Trigonal Sc3Ni8In from first principles

The starting structure is a calculated one from the Alexandria database (agm005984847).

How was it computed?
Our DFT code relaxed the cell in r2SCAN, with our DFT code's soft PAW datasets, plane waves to 500 eV, Gaussian smearing of 0.1 eV. A copy was also relaxed with PBEsol (our DFT code), the machine-learned potential MACE-MPA-0 and the hybrid HSEsol (our DFT code).

Computing times, on virtual CPUs of a shared AMD EPYC server
Method | k-points | One run
r2SCAN (our DFT code) | 8×8×4 | 1.9 min on 1 CPU
r2SCAN (VASP) | 8×8×4 | not given
PBEsol (our DFT code) | 8×8×4 | 71 s on 1 CPU
MS0 (VASP) | 8×8×4 | not given
r2SCAN+rVV10 (our DFT code) | 8×8×4 | 1.7 min on 2 CPUs
HSEsol (our DFT code) | 8×8×4 | 1.7 min on 8 CPUs
HSE06 (our DFT code) | 8×8×4 | 2.1 min on 8 CPUs
MACE-MPA-0 | n/a | under 1 s on 1 CPU
One run is the wall time to compute the 12-atom cell from scratch, at fixed geometry with those k-points, plus any analysis of its bands, orbitals and charges, which differs between methods.

The properties listed below are for a state with no moment on Ni. HSEsol tends to make a metal's bands too wide and its moments too large, so a GGA is often nearer to measurement. HSEsol is HSE06's screened hybrid on PBEsol in place of PBE. The density of states is a broadened average over interpolated bands, and can be 20% or more from the value at the Fermi level itself. The k-mesh alone can make changes of about 3% in the density of states, so its trend here is hardly resolved.

Where are the atoms?
The crystal is trigonal (P3m1). Its primitive cell in extended XYZ format, in Å:
12
Lattice="4.8444 0 0 -2.4222 -4.1954 0 0 0 -7.9085" pbc="T T T"
Sc 0 0 0
Sc 0 0 -4.912
Sc 2.422 -1.398 -3.779
Ni 0 -2.797 -4.433
Ni 0 -2.797 -0.444
Ni 3.623 -2.092 -6.36
Ni 2.422 -0.012 -6.36
Ni 1.221 -2.092 -6.36
Ni 1.214 -3.498 -2.44
Ni 0 -1.395 -2.44
Ni -1.214 -3.498 -2.44
In 2.422 -1.398 -0.889

What does the calculation predict?
Method | Formation energy (eV/atom) | Bulk modulus (GPa) | Density of states within 0.4 eV of E_F (states/eV per atom) | Shear modulus (GPa)
r2SCAN | −0.442 | n/a | 0.81 | n/a
PBEsol | −0.478 | 161 | 0.84 | 65
MACE-MPA-0 | −0.448 | 133 | n/a | 57
HSEsol | n/a | n/a | 0.45 | n/a

What is known of its stability?
At 0 K, PBEsol finds no imaginary vibration at the zone centre.